Relaxed structures: Ga4Se3S

In Ga4Se3S, a fraction x of the Se atoms was replaced by Te. Every composition used one cell of 8 atoms with 3 of these sites, and the atoms and the lattice relaxed.

Ga4Se3S (Cm), relaxed in LDA (GPAW):
{"group": "Cm", "cell": {"a": 15.658, "b": 3.687, "c": 6.374, "beta": 97.71}, "sites": [["Ga", "2a", 0.079, 0, 0.031], ["Ga", "2a", 0.0795, 0.5, 0.5215], ["Ga", "2a", 0.4236, 0.5, 0.9764], ["Ga", "2a", 0.4239, 0, 0.4728], ["S", "2a", 0.1467, 0, 0.3817], ["Se", "2a", 0.1551, 0.5, 0.8848], ["Se", "2a", 0.3462, 0.5, 0.2835], ["Se", "2a", 0.348, 0, 0.7823]]}

Ga4Se3S (Cm), relaxed in r2SCAN+D3(BJ)-ATM (our DFT code):
{"group": "Cm", "cell": {"a": 16.189, "b": 3.718, "c": 6.43, "beta": 97.52}, "sites": [["Ga", "2a", 0.0742, 0.5, 0.5261], ["Ga", "2a", 0.0743, 0, 0.0233], ["Ga", "2a", 0.4225, 0, 0.4793], ["Ga", "2a", 0.4228, 0.5, 0.9694], ["S", "2a", 0.3591, 0.5, 0.6202], ["Se", "2a", 0.1466, 0.5, 0.2157], ["Se", "2a", 0.148, 0, 0.7149], ["Se", "2a", 0.3503, 0, 0.117]]}

Ga4TeSe2S (Cm), relaxed in r2SCAN+D3(BJ) (our DFT code):
{"group": "Cm", "cell": {"a": 16.324, "b": 3.803, "c": 6.551, "beta": 96.43}, "sites": [["Ga", "2a", 0.0779, 0.5, 0.5174], ["Ga", "2a", 0.0784, 0, 0.0255], ["Ga", "2a", 0.4284, 0, 0.4842], ["Ga", "2a", 0.4284, 0.5, 0.9758], ["S", "2a", 0.1381, 0, 0.372], ["Se", "2a", 0.1486, 0.5, 0.8746], ["Se", "2a", 0.3591, 0, 0.7936], ["Te", "2a", 0.343, 0.5, 0.2909]]}

Ga4TeSe2S (Cm), relaxed in rVV10 (our DFT code):
{"group": "Cm", "cell": {"a": 16.221, "b": 3.895, "c": 6.706, "beta": 96.66}, "sites": [["Ga", "2a", 0.0734, 0, 0.0246], ["Ga", "2a", 0.0737, 0.5, 0.5167], ["Ga", "2a", 0.4194, 0.5, 0.9738], ["Ga", "2a", 0.4202, 0, 0.4819], ["S", "2a", 0.3588, 0.5, 0.6269], ["Se", "2a", 0.1447, 0.5, 0.2076], ["Se", "2a", 0.347, 0, 0.1242], ["Te", "2a", 0.1609, 0, 0.7103]]}

Ga4TeSe2S (Cm), relaxed in LDA (GPAW):
{"group": "Cm", "cell": {"a": 15.841, "b": 3.77, "c": 6.492, "beta": 96.81}, "sites": [["Ga", "2a", 0.0797, 0.5, 0.519], ["Ga", "2a", 0.0801, 0, 0.0263], ["Ga", "2a", 0.4265, 0.5, 0.9752], ["Ga", "2a", 0.4267, 0, 0.4823], ["S", "2a", 0.1432, 0, 0.3751], ["Se", "2a", 0.1536, 0.5, 0.8774], ["Se", "2a", 0.354, 0, 0.7908], ["Te", "2a", 0.3382, 0.5, 0.288]]}

Ga4TeSe2S (Cm), relaxed in r2SCAN+D3(BJ)-ATM (our DFT code):
{"group": "Cm", "cell": {"a": 16.42, "b": 3.806, "c": 6.558, "beta": 96.43}, "sites": [["Ga", "2a", 0.0712, 0, 0.0242], ["Ga", "2a", 0.0712, 0.5, 0.5158], ["Ga", "2a", 0.422, 0.5, 0.9744], ["Ga", "2a", 0.4225, 0, 0.4827], ["S", "2a", 0.3627, 0.5, 0.6281], ["Se", "2a", 0.14, 0.5, 0.2063], ["Se", "2a", 0.3522, 0, 0.1255], ["Te", "2a", 0.1561, 0, 0.7091]]}

Ga4Te2SeS (Cm), relaxed in r2SCAN+D3(BJ) (our DFT code):
{"group": "Cm", "cell": {"a": 16.597, "b": 3.889, "c": 6.662, "beta": 94.45}, "sites": [["Ga", "2a", 0.0746, 0.5, 0.5031], ["Ga", "2a", 0.0751, 0, 0.0273], ["Ga", "2a", 0.4278, 0, 0.4866], ["Ga", "2a", 0.4285, 0.5, 0.9827], ["S", "2a", 0.1323, 0, 0.3598], ["Se", "2a", 0.3637, 0, 0.8053], ["Te", "2a", 0.1552, 0.5, 0.8646], ["Te", "2a", 0.3448, 0.5, 0.3046]]}

Ga4Te2SeS (Cm), relaxed in rVV10 (our DFT code):
{"group": "Cm", "cell": {"a": 16.474, "b": 3.985, "c": 6.81, "beta": 94.54}, "sites": [["Ga", "2a", 0.0764, 0.5, 0.5033], ["Ga", "2a", 0.0776, 0, 0.0277], ["Ga", "2a", 0.4254, 0, 0.4854], ["Ga", "2a", 0.427, 0.5, 0.9832], ["S", "2a", 0.1358, 0, 0.3602], ["Se", "2a", 0.3601, 0, 0.8049], ["Te", "2a", 0.1594, 0.5, 0.8651], ["Te", "2a", 0.3403, 0.5, 0.3042]]}

Ga4Te2SeS (Cm), relaxed in r2SCAN+D3(BJ)-ATM (our DFT code):
{"group": "Cm", "cell": {"a": 16.691, "b": 3.893, "c": 6.669, "beta": 94.3}, "sites": [["Ga", "2a", 0.0711, 0, 0.0169], ["Ga", "2a", 0.0719, 0.5, 0.5127], ["Ga", "2a", 0.4253, 0.5, 0.9733], ["Ga", "2a", 0.4258, 0, 0.4973], ["S", "2a", 0.3685, 0.5, 0.6412], ["Se", "2a", 0.1356, 0.5, 0.1937], ["Te", "2a", 0.1543, 0, 0.6944], ["Te", "2a", 0.3456, 0, 0.1365]]}

Ga4Te3S (Cm), relaxed in rVV10 (our DFT code):
{"group": "Cm", "cell": {"a": 16.641, "b": 4.064, "c": 6.993, "beta": 97.31}, "sites": [["Ga", "2a", 0.078, 0, 0.0429], ["Ga", "2a", 0.0789, 0.5, 0.5082], ["Ga", "2a", 0.4282, 0, 0.4689], ["Ga", "2a", 0.4284, 0.5, 0.9837], ["S", "2a", 0.1375, 0, 0.3751], ["Te", "2a", 0.1548, 0.5, 0.8824], ["Te", "2a", 0.3442, 0.5, 0.288], ["Te", "2a", 0.352, 0, 0.7849]]}

Ga4Te3S (Cm), relaxed in LDA (GPAW):
{"group": "Cm", "cell": {"a": 16.19, "b": 3.927, "c": 6.758, "beta": 97.34}, "sites": [["Ga", "2a", 0.0774, 0, 0.0419], ["Ga", "2a", 0.0791, 0.5, 0.5084], ["Ga", "2a", 0.4278, 0.5, 0.9841], ["Ga", "2a", 0.4287, 0, 0.4684], ["S", "2a", 0.1396, 0, 0.3769], ["Te", "2a", 0.1555, 0.5, 0.8828], ["Te", "2a", 0.3431, 0.5, 0.2881], ["Te", "2a", 0.3508, 0, 0.7836]]}

Ga4Te3S (Cm), relaxed in r2SCAN+D3(BJ)-ATM (our DFT code):
{"group": "Cm", "cell": {"a": 16.897, "b": 3.971, "c": 6.84, "beta": 97.07}, "sites": [["Ga", "2a", 0.0753, 0, 0.0411], ["Ga", "2a", 0.0759, 0.5, 0.5082], ["Ga", "2a", 0.4307, 0, 0.4707], ["Ga", "2a", 0.4309, 0.5, 0.9836], ["S", "2a", 0.1324, 0, 0.3742], ["Te", "2a", 0.1502, 0.5, 0.8807], ["Te", "2a", 0.35, 0.5, 0.2888], ["Te", "2a", 0.3565, 0, 0.7867]]}
